Hexagonal Sn6PdSe2 from first principles

Sn6PdSe2 was built from Zr6PdSe2 (P-62m) by replacing Zr by Sn.

The geometry is from r2SCAN (our DFT code, 500 eV cutoff) under symmetry constraints. Values from the hybrid HSE06 (our DFT code), PBEsol (our DFT code) and the machine-learned potential PET-OMat-S follow a separate relaxation.

Computing times, on virtual CPUs of a shared AMD EPYC server
Method | k-points | One run
r2SCAN (our DFT code) | 6×6×10 | 1.8 min on 1 CPU
PBEsol (our DFT code) | 6×6×10 | 62 s on 1 CPU
SCAN (VASP) | 6×6×10 | not given
HSE06 (our DFT code) | 6×6×10 | 1.7 min on 16 CPUs
HSEsol (our DFT code) | 6×6×10 | 91 s on 16 CPUs
PET-OMat-S | n/a | under 1 s on 1 CPU
PBEsol+DMFT (w2dynamics) | 8×6×6 | not given
One run is the wall time to compute the 9-atom cell from scratch, at fixed geometry with those k-points, plus any analysis of its bands, orbitals and charges, which differs between methods. DMFT's k-points and times are for primitive cells, which can have fewer atoms, and one run covers its bands and all the iterations of its loop.

A machine-learned potential finds that this structure, once disturbed, distorts and gains at least 59 meV per atom. HSE06 tends to make a metal's bands too wide and its moments too large, so a GGA is often nearer to measurement. The density of states is a broadened average over interpolated bands, and can be 20% or more from the value at the Fermi level itself.

The crystal is hexagonal (P-62m). Its primitive cell in POSCAR format:
Sn6PdSe2
1.0
7.8768 0 0
-3.9384 6.8215 0
0 0 4.2876
Se Sn Pd
2 6 1
Direct
0.3333 0.6667 0.5
0.6667 0.3333 0.5
0.3686 0 0
0.6314 0.6314 0
0 0.3686 0
0.7596 0 0.5
0.2404 0.2404 0.5
0 0.7596 0.5
0 0 0

At 0 K, r2SCAN finds a vibration that is very soft or unstable.

Property | r2SCAN | HSE06 | PBEsol | PET-OMat-S
Formation energy (eV/atom) | 0.002 | −0.052 | −0.163 | −0.126
Volume per atom (Å³) | 25.60 | 25.23 | 24.48 | 25.75
Density of states at E_F (states/eV per atom) | 0.39 | 0.36 | 0.43 | n/a
Highest phonon at Γ (cm⁻¹) | n/a | n/a | 156 | 147

It has no band gap in r2SCAN, and the states at the Fermi level are mainly Sn p and Se p. It has none in HSE06 or HSEsol either. Dynamical mean-field theory (PBEsol+DMFT in w2dynamics; U = 5.1 eV and J = 0.7 eV on Pd d; a static U of 3 eV on Se p) describes the paramagnet at 600 K. Such results depend on U and J, and some true Mott insulators stay metals. The paramagnet is a Fermi liquid. It has a mass enhancement of 1.0 and no large unscreened d moment.